Monoclinic GaAlAs2Sb4 from first principles

GaAlAs2Sb4 was modelled from GaAlB2P4 (Cm; itself made from BP by substitution) by replacing P by Sb, then replacing B by As.

Method
We optimised the atoms and lattice with plane-wave r2SCAN in our DFT code, keeping the symmetry. For comparison we relaxed it with PBEsol (our DFT code) and the machine-learned potential SevenNet-0.

Computing times, on virtual CPUs of a shared AMD EPYC server
Method | k-points | One run
r2SCAN (our DFT code) | 10×10×6 | 2.7 min on 2 CPUs
PBEsol (our DFT code) | 10×10×6 | 3.6 min on 1 CPU
SCAN+rVV10 (VASP) | 10×10×6 | not given
HSE06 (our DFT code) | 10×10×6 | 2.7 min on 16 CPUs
SevenNet-0 | n/a | under 1 s on 1 CPU
One run is the wall time to compute the 8-atom cell from scratch, at fixed geometry with those k-points, plus any analysis of its bands, orbitals and charges, which differs between methods.

The cell's proportions changed by 93% as it relaxed. The density of states is a broadened average over interpolated bands, and can be 20% or more from the value at the Fermi level itself.

Structure
The crystal is monoclinic (Cm). Its primitive cell in POSCAR format:
GaAlAs2Sb4
1.0
6.8229 -2.8131 -0.45
6.8229 2.8131 -0.45
-1.7085 0 5.4446
As Al Sb Ga
2 1 4 1
Direct
0.9862 0.9862 0.939
0.7362 0.7362 0.1857
0.241 0.241 0.6897
0.7022 0.7022 0.6198
0.4525 0.4525 0.8831
0.1953 0.1953 0.1396
0.9451 0.9451 0.368
0.4916 0.4916 0.4251

Properties
Formation energy (eV/atom): r2SCAN gives 0.024, PBEsol gives 0.027, SevenNet-0 gives 0.041
Volume per atom (Å³): r2SCAN gives 25.58, PBEsol gives 24.48, SevenNet-0 gives 25.25
Density of states at E_F (states/eV per atom): r2SCAN gives 0.19, PBEsol gives 0.27
Highest phonon at Γ (cm⁻¹): r2SCAN gives 270, PBEsol gives 247, SevenNet-0 gives 204

It has no band gap in r2SCAN. It has none in HSE06 either.

Stability
At 0 K, r2SCAN finds no imaginary vibration at the zone centre, though SevenNet-0 finds it unstable, with imaginary vibration at the zone centre (down to 64i cm⁻¹). In r2SCAN it is unstable against its elements.